Relaxed structures: Li2CuBi

Hydrostatic pressure was applied to Li2CuBi. The atoms and the lattice relaxed at each pressure.

Li2CuBi (Fm-3m), at 4 GPa, relaxed in PBEsol (VASP):
{"group": "Fm-3m", "cell": {"a": 6.25}, "sites": [["Bi", "4a", 0, 0, 0], ["Cu", "4b", 0, 0, 0.5], ["Li", "8c", 0.25, 0.25, 0.25]]}

Li2CuBi (Fm-3m), at 8 GPa, relaxed in PBEsol (VASP):
{"group": "Fm-3m", "cell": {"a": 6.132}, "sites": [["Bi", "4a", 0, 0, 0], ["Cu", "4b", 0, 0, 0.5], ["Li", "8c", 0.25, 0.25, 0.25]]}

Li2CuBi (Fm-3m), at 12 GPa, relaxed in PBEsol (VASP):
{"group": "Fm-3m", "cell": {"a": 6.038}, "sites": [["Bi", "4a", 0, 0, 0], ["Cu", "4b", 0, 0, 0.5], ["Li", "8c", 0.25, 0.25, 0.25]]}

Li2CuBi (Fm-3m), at 16 GPa, relaxed in PBEsol (VASP):
{"group": "Fm-3m", "cell": {"a": 5.96}, "sites": [["Bi", "4a", 0, 0, 0], ["Cu", "4b", 0, 0, 0.5], ["Li", "8c", 0.25, 0.25, 0.25]]}
